Relaxed structures: CoZnSb

One point defect at a time was put into CoZnSb: Co vacancy; Sb interstitial. The perfect cell has 24 atoms. Its lattice was held, and the atoms relaxed.

A neutral Co vacancy in CoZnSb (F-43m), 24-atom cell, relaxed in r2SCAN (VASP):
{"group": "F-43m", "cell": {"a": 11.691}, "sites": [["Co", "4b", 0, 0, 0.5], ["Co", "24g", 0.0014, 0.25, 0.25], ["Sb", "16e", 0.125, 0.125, 0.375], ["Sb", "16e", 0.126, 0.126, 0.874], ["Zn", "16e", 0.1228, 0.1228, 0.1228], ["Zn", "16e", 0.1254, 0.1254, 0.6254]]}

A neutral Co vacancy in CoZnSb (F-43m), 24-atom cell, relaxed in PBEsol (VASP):
{"group": "F-43m", "cell": {"a": 11.632}, "sites": [["Co", "4b", 0, 0, 0.5], ["Co", "24g", 0.0013, 0.25, 0.25], ["Sb", "16e", 0.125, 0.125, 0.375], ["Sb", "16e", 0.1252, 0.1252, 0.8748], ["Zn", "16e", 0.123, 0.123, 0.123], ["Zn", "16e", 0.1256, 0.1256, 0.6256]]}

A neutral Sb interstitial in CoZnSb (F-43m), 24-atom cell, relaxed in r2SCAN (VASP):
{"group": "R3m", "cell": {"a": 8.267, "c": 20.25}, "sites": [["Co", "3a", 0, 0, 0.4952], ["Co", "3a", 0, 0, 0.9985], ["Co", "9b", 0.0149, 0.5075, 0.4933], ["Co", "9b", 0.1735, 0.3469, 0.3275], ["Sb", "3a", 0, 0, 0.3678], ["Sb", "3a", 0, 0, 0.6147], ["Sb", "3a", 0, 0, 0.8818], ["Sb", "9b", 0.0148, 0.5074, 0.8658], ["Sb", "9b", 0.1767, 0.3535, 0.7038], ["Zn", "3a", 0, 0, 0.1219], ["Zn", "3a", 0, 0, 0.7563], ["Zn", "9b", 0.0179, 0.5089, 0.1197], ["Zn", "9b", 0.1707, 0.3414, 0.9528]]}

A neutral Sb interstitial in CoZnSb (F-43m), 24-atom cell, relaxed in PBEsol (VASP):
25
Lattice="0 5.8158 5.8158 5.8158 0 5.8158 5.8158 5.8158 0" pbc="T T T"
Co 2.922 2.922 0.014
Co 5.848 5.848 0.169
Sb 1.565 1.565 1.39
Sb 4.279 4.279 1.37
Zn 5.745 5.745 2.835
Co 5.848 3.08 2.94
Co 3.08 5.848 2.94
Co 8.712 5.919 3.013
Co 5.919 8.712 3.013
Sb 4.556 1.517 4.424
Sb 1.517 4.556 4.424
Sb 7.38 4.299 4.474
Zn 4.373 4.373 4.524
Sb 4.299 7.38 4.474
Sb 7.392 7.392 4.486
Co 5.921 5.921 5.81
Co 2.971 2.971 5.876
Zn 10.187 7.432 7.279
Zn 7.432 10.187 7.279
Sb 4.448 4.448 7.357
Zn 7.29 4.447 7.357
Zn 4.447 7.29 7.357
Sb 7.334 7.334 7.465
Zn 7.305 7.305 10.213
Zn 10.263 10.263 10.197
